Relaxed structures: W2Al

Biaxial strain was applied to W2Al in the (110) plane. Positive strain is tensile. The atoms and the rest of the lattice relaxed, so that the only stress is the imposed one.

W2Al (P42/mnm), -0.5% biaxial strain in the (110) plane, relaxed in PBE:
{"group": "Cmmm", "cell": {"a": 13.51, "b": 13.627, "c": 4.989}, "sites": [["Al", "2a", 0, 0, 0], ["Al", "2c", 0, 0.5, 0.5], ["Al", "8p", 0.1645, 0.0978, 0], ["Al", "8q", 0.0977, 0.3358, 0.5], ["W", "4h", 0.1044, 0, 0.5], ["W", "4i", 0, 0.3958, 0], ["W", "8n", 0, 0.1814, 0.2485], ["W", "8o", 0.1815, 0.5, 0.2515], ["W", "8p", 0.1676, 0.2959, 0], ["W", "8q", 0.2038, 0.168, 0.5]]}

W2Al (P42/mnm), +0.5% biaxial strain in the (110) plane, relaxed in PBE:
{"group": "Cmmm", "cell": {"a": 13.53, "b": 13.646, "c": 5.039}, "sites": [["Al", "2a", 0, 0, 0], ["Al", "2c", 0, 0.5, 0.5], ["Al", "8p", 0.0979, 0.1644, 0], ["Al", "8q", 0.1647, 0.402, 0.5], ["W", "4g", 0.1044, 0.5, 0], ["W", "4j", 0, 0.1042, 0.5], ["W", "8n", 0, 0.3186, 0.2515], ["W", "8o", 0.1815, 0, 0.2485], ["W", "8p", 0.2038, 0.3321, 0], ["W", "8q", 0.1675, 0.2041, 0.5]]}

W2Al (P42/mnm), +1% biaxial strain in the (110) plane, relaxed in PBE:
{"group": "Cmmm", "cell": {"a": 13.482, "b": 13.714, "c": 5.064}, "sites": [["Al", "2a", 0, 0, 0], ["Al", "2c", 0, 0.5, 0.5], ["Al", "8p", 0.098, 0.1643, 0], ["Al", "8q", 0.165, 0.4019, 0.5], ["W", "4g", 0.1044, 0.5, 0], ["W", "4j", 0, 0.1041, 0.5], ["W", "8n", 0, 0.3186, 0.2515], ["W", "8o", 0.1815, 0, 0.2484], ["W", "8p", 0.2035, 0.332, 0], ["W", "8q", 0.1672, 0.2042, 0.5]]}

W2Al (P42/mnm), +1% biaxial strain in the (110) plane, other dimensions held, relaxed in PBE:
{"group": "Cmmm", "cell": {"a": 13.578, "b": 13.714, "c": 5.064}, "sites": [["Al", "2a", 0, 0, 0], ["Al", "2c", 0, 0.5, 0.5], ["Al", "8p", 0.0981, 0.1645, 0], ["Al", "8q", 0.1649, 0.4019, 0.5], ["W", "4g", 0.1045, 0.5, 0], ["W", "4j", 0, 0.1043, 0.5], ["W", "8n", 0, 0.3186, 0.2516], ["W", "8o", 0.1815, 0, 0.2484], ["W", "8p", 0.2037, 0.3321, 0], ["W", "8q", 0.1674, 0.2042, 0.5]]}
